Relaxed structures: SnCdO2

In SnCdO2 at 3 GPa, every Cd atom was replaced by Mg or Cu. Each began in the structure of SnCdO2, and the atoms and the lattice relaxed at 3 GPa within its symmetry.

SnCuO2 (P4mm), at 3 GPa, relaxed in PBE+D3(BJ) (VASP) (doubtful):
{"group": "P4mm", "cell": {"a": 3.865, "c": 3.698}, "sites": [["Cu", "1a", 0, 0, 0.1442], ["O", "2c", 0, 0.5, 0.0572], ["Sn", "1b", 0.5, 0.5, 0.7414]]}
